Relaxed structures: In2Ga2Se3Te

Biaxial strain was applied to In2Ga2Se3Te in the (100) plane. Positive strain is tensile. Indices refer to the conventional cell of the ordered crystal (Cm). The atoms and the rest of the lattice relaxed, so that the only stress is the imposed one.

In2Ga2Se3Te (Cm), +1% biaxial strain in the (100) plane, relaxed in PBE+D3(BJ):
{"group": "Cm", "cell": {"a": 16.385, "b": 4.029, "c": 6.995, "beta": 98.34}, "sites": [["Ga", "2a", 0.3376, 0, 0.4369], ["Ga", "2a", 0.491, 0, 0.4831], ["In", "2a", 0.3287, 0.5, 0.9497], ["In", "2a", 0.4984, 0.5, 0.012], ["Se", "2a", 0.0733, 0.5, 0.2115], ["Se", "2a", 0.254, 0, 0.1053], ["Se", "2a", 0.2697, 0.5, 0.57], ["Te", "2a", 0.0742, 0, 0.6737]]}

In2Ga2Se3Te (Cm), +2% biaxial strain in the (100) plane, relaxed in PBE+D3(BJ):
{"group": "Cm", "cell": {"a": 16.261, "b": 4.069, "c": 7.064, "beta": 98.48}, "sites": [["Ga", "2a", 0.3368, 0, 0.4371], ["Ga", "2a", 0.4916, 0, 0.4835], ["In", "2a", 0.328, 0.5, 0.949], ["In", "2a", 0.4993, 0.5, 0.0122], ["Se", "2a", 0.0732, 0.5, 0.2117], ["Se", "2a", 0.2542, 0, 0.1052], ["Se", "2a", 0.2696, 0.5, 0.5701], ["Te", "2a", 0.0743, 0, 0.6735]]}

In2Ga2Se3Te (Cm), +3% biaxial strain in the (100) plane, relaxed in PBE+D3(BJ):
{"group": "Cm", "cell": {"a": 16.136, "b": 4.109, "c": 7.133, "beta": 98.62}, "sites": [["Ga", "2a", 0.336, 0, 0.4372], ["Ga", "2a", 0.4921, 0, 0.4838], ["In", "2a", 0.0003, 0, 0.0124], ["In", "2a", 0.3272, 0.5, 0.9484], ["Se", "2a", 0.073, 0.5, 0.2118], ["Se", "2a", 0.2543, 0, 0.1051], ["Se", "2a", 0.2695, 0.5, 0.5702], ["Te", "2a", 0.0744, 0, 0.6732]]}

In2Ga2Se3Te (Cm), +3% biaxial strain in the (100) plane, other dimensions held, relaxed in PBE+D3(BJ):
{"group": "Cm", "cell": {"a": 16.508, "b": 4.109, "c": 7.133, "beta": 98.47}, "sites": [["Ga", "2a", 0.3376, 0, 0.4373], ["Ga", "2a", 0.4908, 0, 0.4834], ["In", "2a", 0.3289, 0.5, 0.949], ["In", "2a", 0.4986, 0.5, 0.0121], ["Se", "2a", 0.0704, 0.5, 0.2111], ["Se", "2a", 0.257, 0, 0.1059], ["Se", "2a", 0.2721, 0.5, 0.5707], ["Te", "2a", 0.0715, 0, 0.6727]]}
